Relaxed structures: In4N3As

In In4N3As, every As atom was replaced by P or Sb. Each began in the structure of In4N3As, and the atoms and the lattice relaxed within its symmetry.

In4N3P (Pmm2), relaxed in r2SCAN (VASP):
{"group": "Pmm2", "cell": {"a": 3.69, "b": 7.45, "c": 5.168}, "sites": [["In", "1a", 0, 0, 0.9805], ["In", "1b", 0, 0.5, 0.0675], ["In", "2h", 0.5, 0.2226, 0.4796], ["N", "1c", 0.5, 0, 0.7484], ["N", "2g", 0, 0.2312, 0.2481], ["P", "1d", 0.5, 0.5, 0.7482]]}

In4N3P (Pmm2), relaxed in PBEsol (VASP):
{"group": "Pmm2", "cell": {"a": 3.666, "b": 7.425, "c": 5.165}, "sites": [["In", "1a", 0, 0, 0.9804], ["In", "1b", 0, 0.5, 0.0693], ["In", "2h", 0.5, 0.2223, 0.4796], ["N", "1c", 0.5, 0, 0.7484], ["N", "2g", 0, 0.2311, 0.2477], ["P", "1d", 0.5, 0.5, 0.7473]]}

In4N3Sb (Pmm2), relaxed in r2SCAN (VASP):
{"group": "Pmm2", "cell": {"a": 3.557, "b": 7.96, "c": 5.412}, "sites": [["In", "1a", 0, 0, 0.9744], ["In", "1b", 0, 0.5, 0.1524], ["In", "2h", 0.5, 0.1998, 0.4658], ["N", "1c", 0.5, 0, 0.738], ["N", "2g", 0, 0.2151, 0.2365], ["Sb", "1d", 0.5, 0.5, 0.7306]]}

In4N3Sb (Pmm2), relaxed in PBEsol (VASP):
{"group": "Pmm2", "cell": {"a": 3.534, "b": 7.945, "c": 5.384}, "sites": [["In", "1a", 0, 0, 0.9743], ["In", "1b", 0, 0.5, 0.1565], ["In", "2h", 0.5, 0.1996, 0.4658], ["N", "1c", 0.5, 0, 0.7378], ["N", "2g", 0, 0.2151, 0.2351], ["Sb", "1d", 0.5, 0.5, 0.7297]]}

In4N3Sb (Pmm2), held on the lattice of In4N3As, relaxed in r2SCAN (VASP):
{"group": "Pmm2", "cell": {"a": 3.696, "b": 7.537, "c": 5.23}, "sites": [["In", "1a", 0, 0, 0.9658], ["In", "1b", 0, 0.5, 0.1314], ["In", "2h", 0.5, 0.2045, 0.4618], ["N", "1c", 0.5, 0, 0.7464], ["N", "2g", 0, 0.2185, 0.2429], ["Sb", "1d", 0.5, 0.5, 0.747]]}

In4N3Sb (Pmm2), held on the lattice of In4N3As, relaxed in PBEsol (VASP):
{"group": "Pmm2", "cell": {"a": 3.655, "b": 7.523, "c": 5.244}, "sites": [["In", "1a", 0, 0, 0.9655], ["In", "1b", 0, 0.5, 0.1387], ["In", "2h", 0.5, 0.2035, 0.4615], ["N", "1c", 0.5, 0, 0.7456], ["N", "2g", 0, 0.2175, 0.2411], ["Sb", "1d", 0.5, 0.5, 0.745]]}
